Relaxed structures: Sn5GeSi4

One point defect at a time was put into Sn5GeSi4: Ge-on-Si antisite (next to 4 Sn); Ge interstitial. The perfect cell has 30 atoms. Its lattice was held, and the atoms relaxed.

Sn5GeSi4 (Cm), relaxed in SOGGA (VASP):
{"group": "Cm", "cell": {"a": 7.338, "b": 21.089, "c": 4.253, "beta": 125.42}, "sites": [["Ge", "2a", 0.0345, 0.5, 0.5347], ["Si", "4b", 0.2429, 0.204, 0.7429], ["Si", "4b", 0.2451, 0.4033, 0.7452], ["Sn", "2a", 0.2785, 0, 0.7788], ["Sn", "4b", 0.4896, 0.1963, 0.4894], ["Sn", "4b", 0.4909, 0.3953, 0.4908]]}

Sn5GeSi4 (Cm), relaxed in r2SCAN+D3(BJ)-ATM (our DFT code):
{"group": "Cm", "cell": {"a": 7.368, "b": 21.176, "c": 4.265, "beta": 125.36}, "sites": [["Ge", "2a", 0.4654, 0, 0.4653], ["Si", "4b", 0.2553, 0.0967, 0.2552], ["Si", "4b", 0.2573, 0.2964, 0.2574], ["Sn", "2a", 0.2214, 0.5, 0.2211], ["Sn", "4b", 0.009, 0.1044, 0.5091], ["Sn", "4b", 0.01, 0.3034, 0.5101]]}

A neutral Ge-on-Si antisite (next to 4 Sn) in Sn5GeSi4 (Cm), 30-atom cell, relaxed in r2SCAN (our DFT code):
30
Lattice="-4.2775 0 -6.0294 -8.5612 0 6.0338 2.1388 10.6187 3.0147" pbc="T T T"
Sn -6.418 0.004 -4.351
Sn -4.278 4.179 -3.074
Ge -8.556 0.003 -2.809
Ge -4.28 0 -2.806
Si -4.284 6.298 -1.551
Si -8.56 2.052 -1.534
Si -4.278 2.054 -1.541
Sn -10.701 2.217 -0.054
Sn -6.415 2.214 -0.057
Sn -2.139 2.221 -0.057
Sn -6.419 6.442 -0.059
Sn -2.165 6.443 -0.039
Si -10.7 4.316 1.466
Si -6.415 4.318 1.459
Si -2.145 4.319 1.47
Si -6.416 8.568 1.472
Si -2.144 8.57 1.484
Sn -10.702 0.007 1.686
Sn -6.423 0.003 1.686
Sn -8.557 4.145 2.938
Sn -4.283 4.174 2.961
Sn -8.556 8.427 2.952
Sn -4.284 8.407 2.967
Sn 0 8.403 2.962
Si -8.561 2.046 4.494
Ge -8.56 6.288 4.484
Si -4.277 6.297 4.479
Sn -6.394 6.442 5.991
Ge -6.425 10.616 6.24
Si -6.422 8.569 7.511

A neutral Ge-on-Si antisite (next to 4 Sn) in Sn5GeSi4 (Cm), 30-atom cell, relaxed in PBEsol (our DFT code):
30
Lattice="-4.2718 0 -6.0056 -8.5379 0 6.0016 2.1359 10.5851 3.0028" pbc="T T T"
Sn -6.405 0.005 -4.339
Sn -4.27 4.161 -3.064
Ge -8.538 0.003 -2.804
Ge -4.272 0 -2.799
Si -8.542 2.046 -1.53
Si -4.269 2.048 -1.536
Si -4.275 6.273 -1.545
Sn -10.679 2.214 -0.062
Sn -6.401 2.211 -0.062
Sn -2.135 2.219 -0.059
Sn -6.405 6.426 -0.064
Sn -2.162 6.428 -0.04
Si -6.398 4.31 1.449
Si -10.675 4.307 1.454
Si -2.139 4.311 1.465
Si -6.4 8.541 1.463
Si -2.139 8.543 1.479
Sn -10.676 0.008 1.669
Sn -6.407 0.004 1.673
Sn -8.535 4.125 2.916
Sn -4.272 4.156 2.944
Sn -8.535 8.397 2.933
Sn 0.001 8.372 2.949
Sn -4.273 8.376 2.951
Si -8.539 2.04 4.471
Ge -8.537 6.261 4.46
Si -4.263 6.272 4.457
Sn -6.374 6.426 5.96
Ge -6.407 10.582 6.207
Si -6.402 8.541 7.476

A neutral Ge-on-Si antisite (next to 4 Sn) in Sn5GeSi4 (Cm), 30-atom cell, relaxed in SOGGA (VASP):
30
Lattice="-4.253 0 -5.9793 -8.5072 0 5.9802 2.1265 10.5444 2.9896" pbc="T T T"
Sn -6.379 0.005 -4.319
Sn -4.253 4.142 -3.051
Ge -8.504 0.003 -2.788
Ge -4.254 0 -2.785
Si -8.508 2.037 -1.52
Si -4.252 2.039 -1.528
Si -4.259 6.244 -1.537
Sn -10.637 2.209 -0.057
Sn -6.376 2.206 -0.06
Sn -2.126 2.214 -0.058
Sn -6.38 6.405 -0.063
Sn -2.153 6.407 -0.04
Si -6.375 4.297 1.445
Si -10.634 4.295 1.453
Si -2.132 4.299 1.46
Si -6.376 8.509 1.459
Si -2.131 8.512 1.474
Sn -10.635 0.008 1.667
Sn -6.383 0.004 1.669
Sn -8.503 4.107 2.906
Sn -4.257 4.135 2.933
Sn -4.258 8.341 2.94
Sn 0.001 8.337 2.936
Sn -8.502 8.361 2.925
Ge -8.507 6.233 4.447
Si -4.249 6.243 4.44
Si -8.508 2.031 4.456
Sn -6.352 6.405 5.938
Ge -6.385 10.542 6.185
Si -6.38 8.51 7.448

A neutral Ge-on-Si antisite (next to 4 Sn) in Sn5GeSi4 (Cm), 30-atom cell, relaxed in r2SCAN+D3(BJ)-ATM (our DFT code):
30
Lattice="-4.264 0 -6.0085 -8.5296 0 6.0096 2.132 10.5878 3.0042" pbc="T T T"
Sn -6.396 0.004 -4.338
Sn -4.264 4.165 -3.063
Ge -8.526 0.003 -2.801
Ge -4.265 0 -2.798
Si -8.53 2.046 -1.531
Si -4.263 2.048 -1.537
Si -4.269 6.278 -1.546
Sn -10.664 2.212 -0.056
Sn -6.393 2.209 -0.058
Sn -2.132 2.215 -0.057
Sn -6.397 6.424 -0.06
Sn -2.157 6.426 -0.039
Si -10.662 4.305 1.458
Si -6.392 4.307 1.452
Si -2.137 4.308 1.465
Si -6.393 8.544 1.465
Si -2.136 8.546 1.478
Sn -10.663 0.007 1.676
Sn -6.4 0.003 1.677
Sn -8.526 4.132 2.925
Sn -4.267 4.16 2.949
Sn -8.525 8.401 2.94
Sn -4.268 8.381 2.955
Sn 0.001 8.378 2.951
Si -8.53 2.04 4.475
Ge -8.529 6.268 4.466
Si -4.26 6.277 4.461
Sn -6.371 6.425 5.968
Ge -6.401 10.585 6.216
Si -6.397 8.544 7.482

A neutral Ge interstitial in Sn5GeSi4 (Cm), 30-atom cell, relaxed in r2SCAN (our DFT code):
31
Lattice="-4.2775 0 -6.0294 -8.5612 0 6.0338 2.1388 10.6187 3.0147" pbc="T T T"
Sn -6.445 0 -4.304
Sn -4.293 4.167 -3.065
Ge -8.585 0 -2.748
Ge -4.269 0 -2.749
Si -8.561 2.066 -1.538
Si -4.319 2.067 -1.524
Si -4.282 6.266 -1.534
Ge -12.73 0 -0.069
Sn -6.433 2.248 -0.051
Sn -10.68 2.288 -0.06
Sn -6.421 6.441 -0.064
Sn -2.2 2.26 -0.042
Sn -2.154 6.451 -0.05
Si -10.712 4.348 1.511
Si -6.422 4.338 1.473
Si -2.143 4.353 1.481
Si -6.423 8.553 1.477
Si -2.181 8.551 1.49
Sn -6.332 0 1.619
Sn -10.655 0 1.707
Sn -8.557 4.209 2.955
Sn -4.282 4.177 2.951
Sn -8.541 8.331 2.955
Sn -4.295 8.37 2.964
Sn -0.061 8.359 2.973
Ge -8.452 0 3.161
Si -8.585 2.055 4.48
Si -8.573 6.27 4.526
Si -4.284 6.281 4.488
Sn -6.419 6.41 5.97
Si -6.446 8.564 7.494

A neutral Ge interstitial in Sn5GeSi4 (Cm), 30-atom cell, relaxed in PBEsol (our DFT code):
31
Lattice="-4.2718 0 -6.0056 -8.5379 0 6.0016 2.1359 10.5851 3.0028" pbc="T T T"
Sn -6.485 0 -4.288
Sn -4.3 4.152 -3.058
Ge -4.27 0 -2.787
Ge -8.596 0 -2.713
Si -8.546 2.07 -1.529
Si -4.313 2.05 -1.542
Si -4.281 6.247 -1.538
Sn -6.416 2.25 -0.064
Sn -2.199 2.248 -0.058
Sn -10.657 2.278 -0.052
Sn -6.411 6.428 -0.073
Sn -2.164 6.433 -0.055
Ge -12.718 0 -0.029
Si -10.694 4.339 1.508
Si -6.399 4.332 1.455
Si -2.146 4.338 1.465
Si -6.41 8.516 1.473
Si -2.177 8.535 1.46
Sn -6.295 0 1.586
Sn -10.572 0 1.725
Sn -8.531 4.207 2.926
Sn -4.275 4.157 2.93
Sn -4.28 8.335 2.939
Sn -0.063 8.337 2.944
Sn -8.521 8.307 2.951
Ge -8.372 0 3.183
Si -8.549 2.08 4.461
Si -8.558 6.246 4.511
Si -4.264 6.253 4.458
Sn -6.395 6.378 5.929
Si -6.413 8.506 7.463

A neutral Ge interstitial in Sn5GeSi4 (Cm), 30-atom cell, relaxed in SOGGA (VASP):
31
Lattice="-4.253 0 -5.9793 -8.5072 0 5.9802 2.1265 10.5444 2.9896" pbc="T T T"
Sn -6.462 0 -4.257
Sn -4.28 4.131 -3.042
Ge -4.247 0 -2.777
Ge -8.564 0 -2.689
Si -4.296 2.037 -1.533
Si -8.522 2.063 -1.514
Si -4.26 6.222 -1.533
Sn -6.394 2.247 -0.064
Sn -2.187 2.237 -0.058
Sn -6.382 6.41 -0.075
Sn -2.154 6.414 -0.053
Ge -12.671 0 -0.019
Sn -10.628 2.272 -0.044
Si -6.374 4.322 1.45
Si -10.654 4.327 1.507
Si -2.133 4.322 1.457
Si -6.396 8.482 1.476
Si -2.17 8.507 1.457
Sn -6.262 0 1.576
Sn -10.522 0 1.728
Sn -4.256 4.134 2.915
Sn -8.497 4.19 2.913
Sn -8.502 8.273 2.945
Sn -4.267 8.298 2.925
Sn -0.061 8.308 2.932
Ge -8.326 0 3.177
Si -8.522 2.07 4.438
Si -4.248 6.222 4.44
Si -8.527 6.217 4.496
Sn -6.371 6.355 5.902
Si -6.396 8.474 7.427

A neutral Ge interstitial in Sn5GeSi4 (Cm), 30-atom cell, relaxed in r2SCAN+D3(BJ)-ATM (our DFT code):
31
Lattice="-4.264 0 -6.0085 -8.5296 0 6.0096 2.132 10.5878 3.0042" pbc="T T T"
Sn -6.427 0 -4.289
Sn -4.278 4.154 -3.056
Ge -8.558 0 -2.738
Ge -4.252 0 -2.743
Si -8.534 2.061 -1.533
Si -4.303 2.061 -1.522
Si -4.268 6.244 -1.529
Sn -6.411 2.243 -0.055
Sn -10.643 2.287 -0.058
Sn -6.399 6.423 -0.066
Sn -2.146 6.434 -0.052
Sn -2.194 2.256 -0.042
Si -10.67 4.341 1.506
Si -6.401 4.326 1.466
Si -2.136 4.343 1.475
Si -6.401 8.526 1.471
Si -2.171 8.527 1.482
Sn -6.306 0 1.607
Sn -10.612 0 1.692
Sn -8.526 4.19 2.946
Sn -4.267 4.165 2.939
Sn -8.511 8.301 2.946
Sn -4.279 8.345 2.949
Sn -0.062 8.332 2.962
Ge -8.421 0 3.141
Si -8.553 2.044 4.465
Si -8.538 6.247 4.511
Si -4.269 6.262 4.47
Ge -8.427 0 5.935
Sn -6.394 6.398 5.951
Si -6.421 8.544 7.469
